Computed properties of Mg3Cd5O8 (Pm)

This crystal was derived from Mg3Zn5O8 (Pm; itself made from ZnO by substitution) by replacing Zn by Cd.

VASP relaxed the cell in LDA, with PBE PAW potentials (O, Mg, Cd), a 520 eV cutoff, Gaussian smearing of 0.1 eV. That geometry also served for the hybrid HSE06@PBE (GPAW). A copy was also relaxed with the machine-learned potential SevenNet-0.

Computing times, on virtual CPUs of a shared server
Method | k-points | One run
LDA (VASP) | 5×9×3 | not given
mBJ (VASP) | 5×9×3 | not given
HSE06@PBE (GPAW) | 3×5×2 | 8.5 min on 8 CPUs
SevenNet-0 | n/a | under 1 s on 1 CPU
One run is the wall time to compute the 16-atom cell from scratch, at fixed geometry with those k-points, plus any analysis of its bands, orbitals and charges, which differs between methods.

Monoclinic, Pm (No. 6), with a = 5.943 Å, b = 3.413 Å, c = 11.130 Å, β = 90.0°
O 1b (0.169, 1/2, 0.5632), 1a (0.334, 0, 0.8382), 1b (0.189, 1/2, 0.0668), 1a (0.331, 0, 0.2883), 1a (0.664, 0, 0.5553), 1b (0.832, 1/2, 0.8175), 1a (0.643, 0, 0.0727), 1b (0.837, 1/2, 0.2875)
Mg 1a (0.333, 0, 0.0138), 1b (0.169, 1/2, 0.2416), 1a (0.665, 0, 0.2455)
Cd 1b (0.173, 1/2, 0.7581), 1a (0.330, 0, 0.4837), 1a (0.656, 0, 0.7501), 1b (0.836, 1/2, 0.0115), 1b (0.839, 1/2, 0.4851)

At 0 K, SevenNet-0 finds no imaginary vibration in a supercell of 64 atoms.

Property | LDA | HSE06@PBE | SevenNet-0
Band gap (eV) | 0.29 | 1.66 | n/a
Formation energy (eV/atom) | −1.842 | n/a | −1.610
Volume per atom (Å³) | 14.11 | n/a | 15.16
Bulk modulus (GPa) | n/a | n/a | 96

The LDA gap is so narrow that the bands may be crossed or inverted. Local-orbital PBE+D3(BJ) in the program CP2K has no result, as it failed a test of convergence.